Relaxed structures: MgSn5Te6

Films of MgSn5Te6 with (010) faces were cut to different thicknesses. Each has the bulk's composition, and bare surfaces. Indices refer to the conventional cell of the ordered crystal (C2/m). On the cubic axes of the simpler crystal in which Mg and Sn aren't told apart, (010) is of the type {110}. The in-plane lattice was held at the bulk's, and all atoms relaxed.

The (010) surface of MgSn5Te6 (C2/m), 6.6 Å film, relaxed in r2SCAN:
12
Lattice="7.742 0.0186 0 -2.5903 7.2804 0 0 0 17.4313" pbc="T T F"
Sn 0 0 6.578
Sn 2.576 3.65 6.576
Te 5.206 1.901 6.655
Te -0.054 5.398 6.655
Sn 3.871 0.009 8.716
Te 1.229 1.868 8.716
Mg -1.295 3.64 8.716
Te 3.923 5.431 8.716
Te 5.206 1.901 10.777
Te -0.054 5.398 10.777
Sn 0 0 10.853
Sn 2.576 3.65 10.856

The (010) surface of MgSn5Te6 (C2/m), 6.6 Å film, relaxed in PBEsol:
12
Lattice="7.6543 0.0176 0 -2.5617 7.1848 0 0 0 17.4313" pbc="T T F"
Sn 0 0 6.584
Sn 2.546 3.601 6.597
Te 5.144 1.873 6.669
Te -0.051 5.329 6.669
Sn 3.827 0.009 8.716
Te 1.205 1.843 8.716
Mg -1.281 3.592 8.716
Te 3.887 5.359 8.716
Sn 0 0 10.847
Te 5.144 1.873 10.762
Sn 2.546 3.601 10.835
Te -0.051 5.329 10.762

The (010) surface of MgSn5Te6 (C2/m), 13.2 Å film, relaxed in r2SCAN:
24
Lattice="7.742 0.0186 0 -2.5903 7.2804 0 0 0 24.039" pbc="T T F"
Te 5.149 1.817 6.361
Te 0.002 5.482 6.361
Sn 0 0 6.577
Sn 2.576 3.65 6.571
Mg -1.295 3.64 8.098
Sn 3.871 0.009 8.295
Te 1.156 1.925 8.553
Te 3.996 5.374 8.553
Te 5.182 1.896 10.861
Te -0.031 5.403 10.861
Sn 0 0 11.111
Sn 2.576 3.65 11.172
Sn 3.871 0.009 12.867
Sn -1.295 3.64 12.928
Te 1.264 1.763 13.178
Te 3.887 5.536 13.178
Te 5.291 1.734 15.486
Te -0.139 5.566 15.486
Sn 2.576 3.65 15.744
Mg 0 0 15.941
Sn 3.871 0.009 17.468
Sn -1.295 3.64 17.462
Te 1.298 1.842 17.679
Te 3.854 5.457 17.679

The (010) surface of MgSn5Te6 (C2/m), 13.2 Å film, relaxed in PBEsol:
24
Lattice="7.6543 0.0176 0 -2.5617 7.1848 0 0 0 24.039" pbc="T T F"
Te 5.115 1.828 6.478
Te -0.022 5.374 6.478
Sn 0 0 6.735
Sn 2.546 3.601 6.735
Mg -1.281 3.592 8.323
Sn 3.827 0.009 8.398
Te 1.17 1.877 8.729
Te 3.923 5.326 8.729
Te 5.124 1.869 10.81
Te -0.032 5.333 10.81
Sn 0 0 11.129
Sn 2.546 3.601 11.17
Sn 3.827 0.009 12.869
Sn -1.281 3.592 12.91
Te 1.249 1.741 13.229
Te 3.843 5.462 13.229
Te 5.203 1.733 15.31
Te -0.111 5.469 15.31
Sn 2.546 3.601 15.641
Mg 0 0 15.717
Sn 3.827 0.009 17.304
Sn -1.281 3.592 17.304
Te 1.259 1.782 17.561
Te 3.834 5.42 17.561

The (010) surface of MgSn5Te6 (C2/m), 19.8 Å film, relaxed in r2SCAN:
36
Lattice="7.742 0.0186 0 -2.5903 7.2804 0 0 0 30.6468" pbc="T T F"
Te 5.191 1.875 6.477
Te -0.039 5.424 6.477
Sn 0 0 6.575
Sn 2.576 3.65 6.568
Sn 3.871 0.009 8.368
Mg -1.295 3.64 8.386
Te 1.2 1.895 8.575
Te 3.952 5.404 8.575
Te 5.207 1.915 10.807
Te -0.055 5.384 10.807
Sn 0 0 10.957
Sn 2.576 3.65 10.98
Sn -1.295 3.64 12.992
Sn 3.871 0.009 13.064
Te 1.257 1.769 13.156
Te 3.895 5.53 13.156
Mg 0 0 15.323
Te 5.24 1.742 15.323
Sn 2.576 3.65 15.323
Te -0.088 5.557 15.323
Te 1.257 1.769 17.491
Te 3.895 5.53 17.491
Sn 3.871 0.009 17.583
Sn -1.295 3.64 17.654
Sn 0 0 19.69
Sn 2.576 3.65 19.667
Te 5.207 1.915 19.84
Te -0.055 5.384 19.84
Te 1.2 1.895 22.072
Te 3.952 5.404 22.072
Sn 3.871 0.009 22.278
Mg -1.295 3.64 22.26
Sn 0 0 24.072
Sn 2.576 3.65 24.079
Te 5.191 1.875 24.169
Te -0.039 5.424 24.169

The (010) surface of MgSn5Te6 (C2/m), 19.8 Å film, relaxed in PBEsol:
36
Lattice="7.6543 0.0176 0 -2.5617 7.1848 0 0 0 30.6468" pbc="T T F"
Te 5.133 1.853 6.572
Te -0.04 5.349 6.572
Sn 0 0 6.704
Sn 2.546 3.601 6.696
Sn 3.827 0.009 8.488
Mg -1.281 3.592 8.491
Te 1.191 1.866 8.709
Te 3.902 5.336 8.709
Te 5.134 1.87 10.848
Te -0.042 5.333 10.848
Sn 0 0 11
Sn 2.546 3.601 11.031
Sn 3.827 0.009 13.065
Sn -1.281 3.592 13.054
Te 1.242 1.745 13.193
Te 3.851 5.457 13.193
Mg 0 0 15.323
Te 5.18 1.743 15.323
Sn 2.546 3.601 15.323
Te -0.087 5.459 15.323
Te 1.242 1.745 17.454
Te 3.851 5.457 17.454
Sn 3.827 0.009 17.582
Sn -1.281 3.592 17.593
Sn 0 0 19.646
Sn 2.546 3.601 19.616
Te 5.134 1.87 19.799
Te -0.042 5.333 19.799
Te 1.191 1.866 21.938
Te 3.902 5.336 21.938
Sn 3.827 0.009 22.159
Mg -1.281 3.592 22.156
Sn 0 0 23.943
Sn 2.546 3.601 23.951
Te 5.133 1.853 24.075
Te -0.04 5.349 24.075
